Relaxed structures: CdZn3O4

In CdZn3O4, one O atom in 24 (site 3 of 8) was replaced by N, F or P. All runs used one cell of 48 atoms, in which the atoms and the lattice relaxed.

N substituting for O (site 3 of 8) in CdZn3O4 (P3m1), 1 in 24, spin-polarized, relaxed in r2SCAN:
{"group": "P31m", "cell": {"a": 5.712, "c": 21.756}, "sites": [["Cd", "1a", 0, 0, 0.8685], ["Cd", "2b", "1/3", "2/3", 0.8686], ["Cd", "3c", 0, 0.3331, 0.2506], ["N", "1a", 0, 0, 0.5298], ["O", "1a", 0, 0, 0.031], ["O", "1a", 0, 0, 0.2959], ["O", "1a", 0, 0, 0.7672], ["O", "2b", "1/3", "2/3", 0.031], ["O", "2b", "1/3", "2/3", 0.2957], ["O", "2b", "1/3", "2/3", 0.5296], ["O", "2b", "1/3", "2/3", 0.7673], ["O", "3c", 0, 0.3332, 0.9138], ["O", "3c", 0, 0.3333, 0.1493], ["O", "3c", 0, 0.334, 0.649], ["O", "3c", 0, 0.335, 0.4124], ["Zn", "1a", 0, 0, 0.1211], ["Zn", "1a", 0, 0, 0.3854], ["Zn", "1a", 0, 0, 0.6196], ["Zn", "2b", "1/3", "2/3", 0.1211], ["Zn", "2b", "1/3", "2/3", 0.3851], ["Zn", "2b", "1/3", "2/3", 0.6203], ["Zn", "3c", 0, 0.3265, 0.5034], ["Zn", "3c", 0, 0.3333, 0.0031], ["Zn", "3c", 0, 0.3335, 0.7391]]}

N substituting for O (site 3 of 8) in CdZn3O4 (P3m1), 1 in 24, spin-polarized, relaxed in PBE:
{"group": "P31m", "cell": {"a": 5.794, "c": 22.042}, "sites": [["Cd", "1a", 0, 0, 0.8689], ["Cd", "2b", "1/3", "2/3", 0.8689], ["Cd", "3c", 0, 0.333, 0.2507], ["N", "1a", 0, 0, 0.5299], ["O", "1a", 0, 0, 0.031], ["O", "1a", 0, 0, 0.2954], ["O", "1a", 0, 0, 0.7677], ["O", "2b", "1/3", "2/3", 0.031], ["O", "2b", "1/3", "2/3", 0.2951], ["O", "2b", "1/3", "2/3", 0.5296], ["O", "2b", "1/3", "2/3", 0.7678], ["O", "3c", 0, 0.3333, 0.9136], ["O", "3c", 0, 0.3333, 0.1495], ["O", "3c", 0, 0.3344, 0.6493], ["O", "3c", 0, 0.335, 0.412], ["Zn", "1a", 0, 0, 0.1212], ["Zn", "1a", 0, 0, 0.3849], ["Zn", "1a", 0, 0, 0.6191], ["Zn", "2b", "1/3", "2/3", 0.1212], ["Zn", "2b", "1/3", "2/3", 0.3846], ["Zn", "2b", "1/3", "2/3", 0.6206], ["Zn", "3c", 0, 0.3247, 0.5033], ["Zn", "3c", 0, 0.3333, 0.0028], ["Zn", "3c", 0, 0.3333, 0.7395]]}

F substituting for O (site 3 of 8) in CdZn3O4 (P3m1), 1 in 24, relaxed in r2SCAN:
{"group": "P31m", "cell": {"a": 5.74, "c": 21.792}, "sites": [["Cd", "1a", 0, 0, 0.8677], ["Cd", "2b", "1/3", "2/3", 0.8693], ["Cd", "3c", 0, 0.3316, 0.2486], ["F", "1a", 0, 0, 0.5312], ["O", "1a", 0, 0, 0.0302], ["O", "1a", 0, 0, 0.296], ["O", "1a", 0, 0, 0.7637], ["O", "2b", "1/3", "2/3", 0.03], ["O", "2b", "1/3", "2/3", 0.2946], ["O", "2b", "1/3", "2/3", 0.5332], ["O", "2b", "1/3", "2/3", 0.7656], ["O", "3c", 0, 0.3316, 0.9131], ["O", "3c", 0, 0.3333, 0.1482], ["O", "3c", 0, 0.3334, 0.6483], ["O", "3c", 0, 0.3334, 0.4138], ["Zn", "1a", 0, 0, 0.1199], ["Zn", "1a", 0, 0, 0.3839], ["Zn", "1a", 0, 0, 0.6334], ["Zn", "2b", "1/3", "2/3", 0.1198], ["Zn", "2b", "1/3", "2/3", 0.382], ["Zn", "2b", "1/3", "2/3", 0.6256], ["Zn", "3c", 0, 0.3329, 0.0023], ["Zn", "3c", 0, 0.3361, 0.7418], ["Zn", "3c", 0, 0.3654, 0.5013]]}

F substituting for O (site 3 of 8) in CdZn3O4 (P3m1), 1 in 24, relaxed in PBE:
{"group": "P31m", "cell": {"a": 5.824, "c": 22.092}, "sites": [["Cd", "1a", 0, 0, 0.8688], ["Cd", "2b", "1/3", "2/3", 0.8701], ["Cd", "3c", 0, 0.3312, 0.2486], ["F", "1a", 0, 0, 0.5309], ["O", "1a", 0, 0, 0.0302], ["O", "1a", 0, 0, 0.2954], ["O", "1a", 0, 0, 0.7652], ["O", "2b", "1/3", "2/3", 0.0301], ["O", "2b", "1/3", "2/3", 0.2935], ["O", "2b", "1/3", "2/3", 0.5329], ["O", "2b", "1/3", "2/3", 0.7668], ["O", "3c", 0, 0.332, 0.9131], ["O", "3c", 0, 0.3333, 0.1484], ["O", "3c", 0, 0.3334, 0.6489], ["O", "3c", 0, 0.3339, 0.4129], ["Zn", "1a", 0, 0, 0.12], ["Zn", "1a", 0, 0, 0.3833], ["Zn", "1a", 0, 0, 0.6336], ["Zn", "2b", "1/3", "2/3", 0.12], ["Zn", "2b", "1/3", "2/3", 0.3809], ["Zn", "2b", "1/3", "2/3", 0.6254], ["Zn", "3c", 0, 0.333, 0.0024], ["Zn", "3c", 0, 0.3359, 0.7425], ["Zn", "3c", 0, 0.3681, 0.5002]]}

P substituting for O (site 3 of 8) in CdZn3O4 (P3m1), 1 in 24, spin-polarized, relaxed in r2SCAN:
{"group": "P31m", "cell": {"a": 5.751, "c": 21.992}, "sites": [["Cd", "1a", 0, 0, 0.8688], ["Cd", "2b", "1/3", "2/3", 0.8731], ["Cd", "3c", 0, 0.325, 0.2474], ["O", "1a", 0, 0, 0.031], ["O", "1a", 0, 0, 0.2963], ["O", "1a", 0, 0, 0.7683], ["O", "2b", "1/3", "2/3", 0.0308], ["O", "2b", "1/3", "2/3", 0.2888], ["O", "2b", "1/3", "2/3", 0.5312], ["O", "2b", "1/3", "2/3", 0.7729], ["O", "3c", 0, 0.3287, 0.9155], ["O", "3c", 0, 0.3328, 0.1473], ["O", "3c", 0, 0.344, 0.6552], ["O", "3c", 0, 0.3448, 0.4068], ["P", "1a", 0, 0, 0.5319], ["Zn", "1a", 0, 0, 0.1197], ["Zn", "1a", 0, 0, 0.3854], ["Zn", "1a", 0, 0, 0.6346], ["Zn", "2b", "1/3", "2/3", 0.12], ["Zn", "2b", "1/3", "2/3", 0.3765], ["Zn", "2b", "1/3", "2/3", 0.6236], ["Zn", "3c", 0, 0.3323, 0.0038], ["Zn", "3c", 0, 0.34, 0.7443], ["Zn", "3c", 0, 0.3735, 0.4958]]}

P substituting for O (site 3 of 8) in CdZn3O4 (P3m1), 1 in 24, spin-polarized, relaxed in PBE:
{"group": "P31m", "cell": {"a": 5.836, "c": 22.263}, "sites": [["Cd", "1a", 0, 0, 0.8697], ["Cd", "2b", "1/3", "2/3", 0.8731], ["Cd", "3c", 0, 0.3262, 0.2476], ["O", "1a", 0, 0, 0.0309], ["O", "1a", 0, 0, 0.2953], ["O", "1a", 0, 0, 0.7691], ["O", "2b", "1/3", "2/3", 0.0308], ["O", "2b", "1/3", "2/3", 0.2887], ["O", "2b", "1/3", "2/3", 0.5312], ["O", "2b", "1/3", "2/3", 0.7729], ["O", "3c", 0, 0.3298, 0.9151], ["O", "3c", 0, 0.3328, 0.1475], ["O", "3c", 0, 0.3432, 0.6551], ["O", "3c", 0, 0.3441, 0.4068], ["P", "1a", 0, 0, 0.5317], ["Zn", "1a", 0, 0, 0.1198], ["Zn", "1a", 0, 0, 0.3846], ["Zn", "1a", 0, 0, 0.634], ["Zn", "2b", "1/3", "2/3", 0.1202], ["Zn", "2b", "1/3", "2/3", 0.3765], ["Zn", "2b", "1/3", "2/3", 0.6241], ["Zn", "3c", 0, 0.3325, 0.0036], ["Zn", "3c", 0, 0.3393, 0.7446], ["Zn", "3c", 0, 0.3721, 0.4959]]}
